Relaxed structures: WB3

One point defect at a time was put into WB3: W interstitial; N interstitial. The perfect cell has 48 atoms. Its lattice was held, and the atoms relaxed.

A neutral W interstitial in WB3 (P63/mmc), 48-atom cell, relaxed in r2SCAN:
{"group": "R32", "cell": {"a": 8.974, "c": 18.89}, "sites": [["B", "18f", 0.1083, 0.5568, 0.5792], ["B", "18f", 0.1084, 0.5578, 0.7543], ["B", "18f", 0.1092, 0.8896, 0.5839], ["B", "18f", 0.1098, 0.2199, 0.7489], ["B", "18f", 0.1104, 0.888, 0.4157], ["B", "18f", 0.1105, 0.8879, 0.2513], ["W", "3a", 0, 0, 0], ["W", "3b", 0, 0, 0.5], ["W", "6c", 0, 0, 0.1672], ["W", "9d", 0, 0.3349, 0], ["W", "9d", 0, 0.6713, 0], ["W", "9e", 0, 0.331, 0.5]]}

A neutral W interstitial in WB3 (P63/mmc), 48-atom cell, relaxed in PBEsol:
{"group": "R32", "cell": {"a": 8.973, "c": 18.754}, "sites": [["B", "18f", 0.1084, 0.5567, 0.5792], ["B", "18f", 0.1084, 0.5578, 0.7543], ["B", "18f", 0.1092, 0.8896, 0.5838], ["B", "18f", 0.1099, 0.2199, 0.7489], ["B", "18f", 0.1104, 0.888, 0.4157], ["B", "18f", 0.1104, 0.8877, 0.2513], ["W", "3a", 0, 0, 0], ["W", "3b", 0, 0, 0.5], ["W", "6c", 0, 0, 0.1676], ["W", "9d", 0, 0.3346, 0], ["W", "9d", 0, 0.6711, 0], ["W", "9e", 0, 0.331, 0.5]]}

A neutral N interstitial in WB3 (P63/mmc), 48-atom cell, relaxed in r2SCAN:
49
Lattice="5.1814 0 -6.2968 -2.5907 -4.4872 -6.2968 -2.5907 4.4872 -6.2968" pbc="T T T"
W 0.027 -0.033 -17.335
B 0.866 1.485 -15.756
B 0.884 -1.514 -15.745
B -1.737 -0.032 -15.74
W 0.006 -0.015 -14.188
B 1.755 -2.983 -12.598
B -0.844 -1.497 -12.578
B 0.88 -1.502 -12.574
B -3.439 -0.02 -12.596
B -1.719 -0.031 -12.572
B 1.729 -0.007 -12.589
B 0.855 1.472 -12.586
B 1.701 2.958 -12.588
B -0.85 1.404 -12.475
W -2.583 -1.505 -11.018
W 2.598 -1.49 -11.002
W -0.006 3.006 -11.027
W 0.034 -0.031 -10.932
B 1.73 -3.078 -9.554
B 1.836 0.163 -9.642
B -3.44 -0.007 -9.457
B 3.484 0.005 -9.461
B -1.739 2.989 -9.456
B 1.739 2.981 -9.452
B -1.711 -3.004 -9.42
B -0.871 -1.524 -9.427
B -1.737 -0.005 -9.425
B -0.885 1.503 -9.433
B 0.854 1.533 -9.42
B 0.987 -1.545 -9.327
W 0.029 -3.015 -7.863
N 1.398 -1.376 -7.868
W -0.104 0.076 -7.866
W -2.649 1.518 -7.875
W 2.603 1.527 -7.865
B 0.987 -1.537 -6.407
B -1.703 -2.996 -6.307
B -0.869 -1.514 -6.309
B -1.739 -0.004 -6.32
B 3.466 -0.002 -6.288
B -0.883 1.498 -6.305
B 0.854 1.541 -6.321
B -1.734 2.97 -6.295
B 1.828 0.169 -6.085
W 0.037 -0.002 -4.779
B -0.878 -1.509 -3.158
B 1.725 -0.015 -3.132
B -0.834 1.495 -3.144
W -0.034 -0.019 -1.547

A neutral N interstitial in WB3 (P63/mmc), 48-atom cell, relaxed in PBEsol:
49
Lattice="5.1806 0 -6.2515 -2.5903 -4.4865 -6.2515 -2.5903 4.4865 -6.2515" pbc="T T T"
W 0.026 -0.032 -17.211
B 0.882 -1.513 -15.631
B -1.736 -0.031 -15.626
B 0.865 1.486 -15.643
W 0.003 -0.012 -14.081
B 1.753 -2.983 -12.509
B -0.844 -1.498 -12.486
B 0.881 -1.503 -12.486
B -3.438 -0.019 -12.508
B -1.722 -0.03 -12.483
B 1.73 -0.007 -12.499
B 0.855 1.476 -12.495
B 1.702 2.959 -12.497
B -0.853 1.409 -12.385
W -2.583 -1.504 -10.938
W 2.599 -1.49 -10.928
W 0.031 -0.029 -10.862
W -0.005 3.004 -10.943
B 1.827 0.155 -9.562
B 1.729 -3.074 -9.486
B -1.71 -3.001 -9.352
B -0.868 -1.523 -9.36
B -3.44 -0.007 -9.386
B -1.736 -0.006 -9.357
B 3.48 0.004 -9.391
B -0.886 1.502 -9.366
B 0.851 1.535 -9.352
B -1.738 2.988 -9.386
B 1.739 2.98 -9.384
B 0.987 -1.537 -9.269
W 0.029 -3.014 -7.807
N 1.415 -1.39 -7.811
W -0.09 0.07 -7.809
W -2.643 1.515 -7.818
W 2.601 1.521 -7.808
B 0.986 -1.529 -6.351
B -1.702 -2.994 -6.264
B -0.866 -1.514 -6.262
B -1.737 -0.004 -6.274
B -0.884 1.498 -6.258
B 0.85 1.542 -6.273
B -1.733 2.97 -6.25
B 3.464 -0.003 -6.245
B 1.819 0.162 -6.052
W 0.032 -0.001 -4.737
B -0.878 -1.509 -3.135
B 1.727 -0.014 -3.108
B -0.836 1.496 -3.12
W -0.031 -0.019 -1.541
